Computed properties of YTh3P8 (Pm)

This crystal was modelled from ThP2 (Pnma) by replacing 25% of the Th by Y in an ordered pattern.

We optimised the atoms and lattice with plane-wave PBEsol, keeping the symmetry. For comparison we relaxed it with the machine-learned potential PET-OMat-S.

Computing times, on virtual CPUs of a shared Intel Xeon (Granite Rapids) server
Method | k-points | One run
PBEsol | 4×8×3 | 2 min on 1 CPU
PET-OMat-S | n/a | under 1 s on 1 CPU
One run is the wall time to compute the 12-atom cell from scratch, at fixed geometry with those k-points, plus any analysis of its bands, orbitals and charges, which differs between methods.

The formation energy's elemental references include orthorhombic P. The density of states is a broadened average over interpolated bands, and can be 20% or more from the value at the Fermi level itself.

data_YTh3P8
_symmetry_space_group_name_H-M 'Pm'
_symmetry_Int_Tables_number 6
_cell_length_a 6.885
_cell_length_b 3.765
_cell_length_c 9.45
_cell_angle_alpha 90
_cell_angle_beta 90.39
_cell_angle_gamma 90
loop_
_atom_site_label
_atom_site_fract_x
_atom_site_fract_y
_atom_site_fract_z
P1 0.416 0.5 0.5415
P2 0.8978 0.5 0.9536
P3 0.6042 0 0.4622
P4 0.0914 0 0.0394
P5 0.3738 0.5 0.1595
P6 0.8744 0.5 0.3432
P7 0.6276 0 0.8398
P8 0.1164 0 0.6588
Y1 0.8049 0.5 0.6527
Th1 0.3014 0.5 0.8452
Th2 0.1968 0 0.3541
Th3 0.6951 0 0.1501

At 0 K, PET-OMat-S finds no imaginary vibration in a supercell of 24 atoms.

Property | Method and value
Formation energy (eV/atom) | PBEsol gives −1.094, PET-OMat-S gives −1.061
Volume per atom (Å³) | PBEsol gives 20.41, PET-OMat-S gives 21.13
Bulk modulus (GPa) | PET-OMat-S gives 94
Density of states within 0.4 eV of E_F (states/eV per atom) | PBEsol gives 0.39

It has no band gap in PBEsol.